Relaxed structures from a DFT study of As on Si's site in Si (Fd-3m)

They can include metastable forms, forms that only their symmetry keeps from distorting, and reference structures, such as a clean host or a free molecule. Many lattices were held, and may come from another functional.

A supercell with the defect (1 As and 63 Si atoms, charge +1), relaxed in r2SCAN:
64
Lattice="0 0 10.8796 0 -10.8796 0 10.8796 0 0" pbc="T T T"
As 0.681 -10.2 0.679
Si 6.121 -10.2 0.679
Si 3.41 -7.472 0.695
Si 8.832 -7.472 0.663
Si 0.681 -4.761 0.679
Si 6.121 -4.761 0.679
Si 3.409 -2.049 0.663
Si 8.832 -2.05 0.695
Si 4.767 -8.838 2.041
Si 2.04 -6.111 2.041
Si 7.478 -6.118 2.046
Si 4.76 -3.4 2.046
Si 10.198 -3.407 2.041
Si 7.471 -0.68 2.041
Si 10.161 -8.801 2.079
Si 2.077 -0.717 2.079
Si 3.409 -10.184 3.408
Si 8.832 -10.216 3.408
Si 0.697 -7.472 3.408
Si 6.121 -7.478 3.402
Si 3.403 -4.761 3.402
Si 8.838 -4.761 3.402
Si 0.665 -2.049 3.408
Si 6.121 -2.043 3.402
Si 2.04 -8.838 4.769
Si 7.478 -8.834 4.762
Si 4.761 -6.117 4.762
Si 10.194 -6.118 4.762
Si 2.044 -3.4 4.762
Si 7.477 -3.4 4.762
Si 4.76 -0.684 4.762
Si 10.198 -0.68 4.769
Si 0.681 -10.2 6.119
Si 6.121 -10.201 6.119
Si 3.403 -7.478 6.119
Si 8.838 -7.478 6.119
Si 0.681 -4.761 6.119
Si 6.121 -4.761 6.119
Si 3.403 -2.043 6.119
Si 8.838 -2.043 6.119
Si 4.76 -8.834 7.479
Si 10.198 -8.838 7.472
Si 2.044 -6.118 7.479
Si 7.477 -6.118 7.479
Si 4.76 -3.4 7.479
Si 10.194 -3.4 7.479
Si 2.04 -0.68 7.472
Si 7.478 -0.684 7.479
Si 3.409 -10.216 8.83
Si 8.832 -10.185 8.83
Si 0.665 -7.472 8.83
Si 6.121 -7.478 8.836
Si 3.403 -4.761 8.836
Si 8.838 -4.761 8.836
Si 0.697 -2.049 8.83
Si 6.121 -2.043 8.836
Si 2.077 -8.801 10.163
Si 7.471 -8.838 10.2
Si 4.76 -6.118 10.195
Si 10.198 -6.111 10.2
Si 2.039 -3.407 10.2
Si 7.478 -3.4 10.195
Si 4.767 -0.68 10.2
Si 10.161 -0.717 10.163

A supercell with the defect (1 As and 215 Si atoms, charge +1), relaxed in r2SCAN:
216
Lattice="0 0 16.3194 0 -16.3194 0 16.3194 0 0" pbc="T T T"
As 0.679 -15.638 0.682
Si 6.128 -15.64 0.679
Si 11.552 -15.639 0.68
Si 3.409 -12.911 0.696
Si 8.84 -12.918 0.68
Si 14.269 -12.91 0.664
Si 0.68 -10.192 0.68
Si 6.12 -10.2 0.681
Si 11.559 -10.199 0.678
Si 3.402 -7.48 0.68
Si 8.84 -7.48 0.679
Si 14.278 -7.48 0.68
Si 0.68 -4.768 0.679
Si 6.12 -4.76 0.677
Si 11.56 -4.76 0.681
Si 3.41 -2.05 0.662
Si 8.84 -2.042 0.68
Si 14.271 -2.049 0.696
Si 4.771 -14.279 2.04
Si 10.196 -14.278 2.042
Si 7.481 -11.558 2.04
Si 12.916 -11.556 2.047
Si 2.04 -11.548 2.04
Si 4.761 -8.838 2.04
Si 10.199 -8.839 2.042
Si 15.638 -8.836 2.042
Si 2.041 -6.123 2.041
Si 7.479 -6.119 2.041
Si 12.918 -6.121 2.04
Si 4.762 -3.402 2.046
Si 10.198 -3.401 2.04
Si 15.639 -3.411 2.04
Si 7.483 -0.681 2.041
Si 12.908 -0.68 2.04
Si 15.599 -14.239 2.08
Si 2.078 -0.718 2.076
Si 14.269 -15.655 3.41
Si 3.409 -15.623 3.409
Si 8.84 -15.64 3.401
Si 0.696 -12.91 3.41
Si 6.124 -12.916 3.403
Si 11.556 -12.919 3.4
Si 3.404 -10.196 3.404
Si 8.84 -10.199 3.4
Si 14.279 -10.196 3.4
Si 0.68 -7.48 3.401
Si 6.121 -7.48 3.4
Si 11.559 -7.48 3.4
Si 3.4 -4.763 3.4
Si 8.84 -4.761 3.4
Si 14.276 -4.764 3.403
Si 0.664 -2.049 3.408
Si 6.123 -2.04 3.4
Si 11.556 -2.044 3.403
Si 2.039 -14.279 4.772
Si 7.481 -14.279 4.761
Si 12.916 -14.273 4.763
Si 4.761 -11.558 4.762
Si 10.198 -11.557 4.762
Si 15.633 -11.556 4.763
Si 2.039 -8.838 4.761
Si 7.48 -8.839 4.761
Si 12.917 -8.838 4.762
Si 4.761 -6.12 4.761
Si 10.199 -6.12 4.761
Si 15.639 -6.121 4.761
Si 2.045 -3.401 4.762
Si 7.48 -3.401 4.761
Si 12.918 -3.401 4.762
Si 4.761 -0.685 4.762
Si 10.198 -0.679 4.761
Si 15.639 -0.679 4.772
Si 0.68 -15.639 6.128
Si 6.12 -15.638 6.119
Si 11.559 -15.641 6.12
Si 3.404 -12.916 6.124
Si 8.84 -12.919 6.121
Si 14.279 -12.919 6.123
Si 0.682 -10.199 6.12
Si 6.121 -10.199 6.121
Si 11.559 -10.199 6.121
Si 3.401 -7.48 6.12
Si 8.84 -7.48 6.12
Si 14.279 -7.48 6.121
Si 0.679 -4.76 6.119
Si 6.121 -4.761 6.12
Si 11.558 -4.761 6.121
Si 3.4 -2.04 6.122
Si 8.84 -2.041 6.12
Si 14.276 -2.044 6.124
Si 4.761 -14.279 7.481
Si 10.199 -14.278 7.48
Si 15.638 -14.278 7.483
Si 2.039 -11.558 7.481
Si 7.48 -11.558 7.481
Si 12.917 -11.557 7.482
Si 4.76 -8.839 7.481
Si 10.199 -8.839 7.481
Si 15.638 -8.839 7.48
Si 2.04 -6.119 7.479
Si 7.48 -6.12 7.48
Si 12.918 -6.12 7.481
Si 4.761 -3.401 7.48
Si 10.199 -3.4 7.48
Si 15.639 -3.401 7.481
Si 2.041 -0.681 7.483
Si 7.479 -0.68 7.479
Si 12.918 -0.68 7.481
Si 3.402 -15.64 8.839
Si 8.84 -15.64 8.84
Si 14.278 -15.64 8.84
Si 0.68 -12.918 8.84
Si 6.121 -12.919 8.84
Si 11.559 -12.919 8.84
Si 3.401 -10.199 8.84
Si 8.84 -10.199 8.84
Si 14.279 -10.199 8.84
Si 0.681 -7.48 8.84
Si 6.121 -7.48 8.839
Si 11.559 -7.48 8.84
Si 3.401 -4.761 8.839
Si 8.84 -4.761 8.839
Si 14.279 -4.761 8.84
Si 0.68 -2.042 8.839
Si 6.121 -2.041 8.839
Si 11.559 -2.041 8.84
Si 2.041 -14.278 10.197
Si 7.479 -14.278 10.2
Si 12.918 -14.279 10.199
Si 4.761 -11.558 10.199
Si 10.199 -11.558 10.2
Si 15.639 -11.558 10.199
Si 2.04 -8.84 10.2
Si 7.48 -8.839 10.2
Si 12.918 -8.839 10.2
Si 4.76 -6.12 10.199
Si 10.199 -6.12 10.2
Si 15.638 -6.119 10.2
Si 2.04 -3.401 10.198
Si 7.48 -3.4 10.199
Si 12.918 -3.401 10.199
Si 4.761 -0.68 10.198
Si 10.2 -0.68 10.2
Si 15.638 -0.681 10.197
Si 0.68 -15.64 11.552
Si 6.12 -15.642 11.559
Si 11.56 -15.638 11.56
Si 3.4 -12.92 11.556
Si 8.84 -12.919 11.559
Si 14.276 -12.916 11.555
Si 0.679 -10.2 11.56
Si 6.121 -10.2 11.559
Si 11.558 -10.199 11.558
Si 3.401 -7.481 11.558
Si 8.84 -7.48 11.559
Si 14.279 -7.48 11.559
Si 0.683 -4.76 11.559
Si 6.122 -4.762 11.557
Si 11.559 -4.761 11.559
Si 3.405 -2.045 11.554
Si 8.841 -2.041 11.558
Si 14.28 -2.04 11.556
Si 4.762 -14.274 12.918
Si 10.198 -14.279 12.919
Si 15.639 -14.279 12.908
Si 2.045 -11.558 12.918
Si 7.48 -11.558 12.919
Si 12.918 -11.558 12.918
Si 4.761 -8.839 12.918
Si 10.199 -8.839 12.919
Si 15.639 -8.838 12.919
Si 2.04 -6.122 12.918
Si 7.48 -6.12 12.919
Si 12.918 -6.12 12.919
Si 4.762 -3.402 12.917
Si 10.199 -3.401 12.918
Si 15.634 -3.402 12.918
Si 2.041 -0.681 12.907
Si 7.482 -0.68 12.918
Si 12.918 -0.685 12.918
Si 3.41 -15.658 14.269
Si 8.84 -15.64 14.278
Si 14.271 -15.623 14.271
Si 0.664 -12.911 14.271
Si 6.123 -12.92 14.279
Si 11.556 -12.916 14.276
Si 3.4 -10.197 14.279
Si 8.84 -10.199 14.279
Si 14.276 -10.196 14.276
Si 0.68 -7.48 14.278
Si 6.121 -7.481 14.278
Si 11.559 -7.48 14.279
Si 3.405 -4.765 14.274
Si 8.841 -4.761 14.278
Si 14.28 -4.763 14.279
Si 0.698 -2.05 14.269
Si 6.125 -2.045 14.274
Si 11.557 -2.04 14.279
Si 7.483 -14.278 15.638
Si 12.908 -14.279 15.64
Si 2.078 -14.243 15.601
Si 4.761 -11.558 15.634
Si 10.198 -11.558 15.64
Si 15.639 -11.548 15.64
Si 2.041 -8.837 15.638
Si 7.479 -8.84 15.639
Si 12.918 -8.838 15.64
Si 4.761 -6.122 15.639
Si 10.2 -6.119 15.639
Si 15.638 -6.123 15.638
Si 2.041 -3.413 15.638
Si 7.482 -3.401 15.639
Si 12.918 -3.401 15.634
Si 4.772 -0.681 15.638
Si 10.196 -0.681 15.638
Si 15.603 -0.718 15.601

A supercell with the defect (1 As and 63 Si atoms, charge +1), relaxed in HSE06 with r2SCAN's correction to the forces for the k-mesh:
64
Lattice="0 0 10.8634 0 -10.8634 0 10.8634 0 0" pbc="T T T"
As 0.681 -10.186 0.677
Si 6.112 -10.185 0.678
Si 3.405 -7.461 0.694
Si 8.82 -7.462 0.662
Si 0.68 -4.754 0.678
Si 6.112 -4.754 0.678
Si 3.404 -2.046 0.662
Si 8.819 -2.047 0.694
Si 4.76 -8.825 2.039
Si 2.037 -6.101 2.039
Si 7.467 -6.109 2.042
Si 4.753 -3.395 2.043
Si 10.183 -3.402 2.039
Si 7.459 -0.679 2.039
Si 10.148 -8.79 2.073
Si 2.072 -0.714 2.075
Si 3.404 -10.169 3.402
Si 8.819 -10.202 3.402
Si 0.696 -7.462 3.402
Si 6.112 -7.467 3.396
Si 3.399 -4.753 3.397
Si 8.825 -4.754 3.396
Si 0.664 -2.046 3.402
Si 6.111 -2.041 3.397
Si 2.037 -8.825 4.762
Si 7.467 -8.821 4.754
Si 4.753 -6.108 4.755
Si 10.179 -6.109 4.754
Si 2.041 -3.395 4.755
Si 7.466 -3.395 4.755
Si 4.753 -0.683 4.755
Si 10.183 -0.679 4.762
Si 0.68 -10.185 6.109
Si 6.112 -10.185 6.109
Si 3.399 -7.467 6.11
Si 8.825 -7.467 6.109
Si 0.68 -4.754 6.11
Si 6.112 -4.754 6.11
Si 3.398 -2.04 6.11
Si 8.825 -2.041 6.11
Si 4.753 -8.821 7.469
Si 10.183 -8.825 7.461
Si 2.041 -6.108 7.469
Si 7.466 -6.108 7.468
Si 4.753 -3.395 7.468
Si 10.178 -3.395 7.469
Si 2.036 -0.678 7.462
Si 7.466 -0.683 7.469
Si 3.404 -10.201 8.817
Si 8.819 -10.169 8.817
Si 0.664 -7.461 8.817
Si 6.111 -7.467 8.823
Si 3.398 -4.754 8.823
Si 8.825 -4.754 8.823
Si 0.696 -2.046 8.817
Si 6.112 -2.04 8.823
Si 2.072 -8.789 10.149
Si 10.146 -0.714 10.149
Si 7.459 -8.825 10.185
Si 4.753 -6.108 10.18
Si 10.183 -6.101 10.185
Si 2.036 -3.402 10.185
Si 7.466 -3.395 10.181
Si 4.76 -0.678 10.185

A supercell with the defect (1 As and 63 Si atoms, charge +1), relaxed in PBEsol with r2SCAN's correction to the forces for the k-mesh:
64
Lattice="0 0 10.8716 0 -10.8716 0 10.8716 0 0" pbc="T T T"
As 0.68 -10.193 0.679
Si 6.116 -10.193 0.679
Si 3.407 -7.466 0.695
Si 8.825 -7.466 0.662
Si 0.68 -4.757 0.679
Si 6.116 -4.757 0.678
Si 3.407 -2.048 0.661
Si 8.825 -2.048 0.695
Si 4.764 -8.832 2.04
Si 2.038 -6.105 2.04
Si 7.472 -6.113 2.044
Si 4.756 -3.397 2.044
Si 10.191 -3.405 2.04
Si 7.464 -0.679 2.04
Si 10.152 -8.793 2.079
Si 2.076 -0.717 2.078
Si 3.407 -10.176 3.406
Si 8.825 -10.21 3.406
Si 0.697 -7.466 3.406
Si 6.116 -7.472 3.399
Si 3.401 -4.757 3.399
Si 8.831 -4.757 3.399
Si 0.664 -2.048 3.406
Si 6.116 -2.042 3.399
Si 2.038 -8.832 4.766
Si 7.472 -8.827 4.759
Si 4.757 -6.113 4.759
Si 10.186 -6.113 4.758
Si 2.043 -3.398 4.758
Si 7.472 -3.398 4.759
Si 4.756 -0.684 4.758
Si 10.191 -0.679 4.766
Si 0.68 -10.193 6.114
Si 6.116 -10.193 6.114
Si 3.401 -7.472 6.115
Si 8.831 -7.472 6.114
Si 0.68 -4.757 6.114
Si 6.116 -4.757 6.114
Si 3.401 -2.042 6.114
Si 8.831 -2.042 6.114
Si 4.756 -8.827 7.474
Si 10.191 -8.832 7.466
Si 2.043 -6.113 7.474
Si 7.472 -6.113 7.474
Si 4.757 -3.398 7.474
Si 10.186 -3.397 7.474
Si 2.038 -0.679 7.466
Si 7.472 -0.684 7.474
Si 3.407 -10.21 8.823
Si 8.825 -10.176 8.823
Si 0.664 -7.466 8.823
Si 6.116 -7.472 8.83
Si 3.401 -4.758 8.829
Si 8.831 -4.757 8.83
Si 0.697 -2.048 8.823
Si 6.116 -2.042 8.829
Si 2.077 -8.793 10.154
Si 7.464 -8.832 10.192
Si 4.756 -6.113 10.188
Si 10.191 -6.106 10.192
Si 2.038 -3.406 10.192
Si 7.472 -3.398 10.188
Si 4.764 -0.679 10.192
Si 10.152 -0.718 10.154
